Relaxed structures: Rb3MnF6

In Rb3MnF6, every Mn atom was replaced by Cr, Y or Ru. Each began in the structure of Rb3MnF6, and the atoms and the lattice relaxed within its symmetry.

Rb3MnF6 (I4/mmm), spin-polarized, unstable to distortion according to a learned potential, relaxed in PBE+U (SIESTA):
{"group": "I4/mmm", "cell": {"a": 6.238, "c": 9.898}, "sites": [["F", "4e", 0, 0, 0.2267], ["F", "8i", 0, 0.2994, 0], ["Mn", "2a", 0, 0, 0], ["Rb", "2b", 0, 0, 0.5], ["Rb", "4d", 0, 0.5, 0.25]]}

Rb3CrF6 (I4/mmm), spin-polarized, unstable to distortion according to a learned potential, relaxed in PBE+U (SIESTA):
{"group": "I4/mmm", "cell": {"a": 6.466, "c": 9.469}, "sites": [["Cr", "2a", 0, 0, 0], ["F", "4e", 0, 0, 0.213], ["F", "8i", 0, 0.2977, 0], ["Rb", "2b", 0, 0, 0.5], ["Rb", "4d", 0, 0.5, 0.25]]}

Rb3YF6 (I4/mmm), unstable to distortion according to a learned potential, relaxed in PBEsol (GPAW):
{"group": "I4/mmm", "cell": {"a": 7.006, "c": 9.503}, "sites": [["F", "4e", 0, 0, 0.2298], ["F", "8i", 0, 0.3056, 0], ["Rb", "2b", 0, 0, 0.5], ["Rb", "4d", 0, 0.5, 0.25], ["Y", "2a", 0, 0, 0]]}

Rb3YF6 (I4/mmm), unstable to distortion according to a learned potential, relaxed in PBE+U (SIESTA):
{"group": "I4/mmm", "cell": {"a": 7.025, "c": 9.613}, "sites": [["F", "4e", 0, 0, 0.2305], ["F", "8i", 0, 0.3079, 0], ["Rb", "2b", 0, 0, 0.5], ["Rb", "4d", 0, 0.5, 0.25], ["Y", "2a", 0, 0, 0]]}

Rb3RuF6 (I4/mmm), spin-polarized, unstable to distortion according to a learned potential, relaxed in PBEsol (GPAW):
{"group": "I4/mmm", "cell": {"a": 6.47, "c": 9.479}, "sites": [["F", "4e", 0, 0, 0.219], ["F", "8i", 0, 0.3028, 0], ["Rb", "2b", 0, 0, 0.5], ["Rb", "4d", 0, 0.5, 0.25], ["Ru", "2a", 0, 0, 0]]}

Rb3RuF6 (I4/mmm), spin-polarized, unstable to distortion according to a learned potential, relaxed in PBE+U (SIESTA):
{"group": "I4/mmm", "cell": {"a": 6.503, "c": 9.62}, "sites": [["F", "4e", 0, 0, 0.2203], ["F", "8i", 0, 0.3054, 0], ["Rb", "2b", 0, 0, 0.5], ["Rb", "4d", 0, 0.5, 0.25], ["Ru", "2a", 0, 0, 0]]}
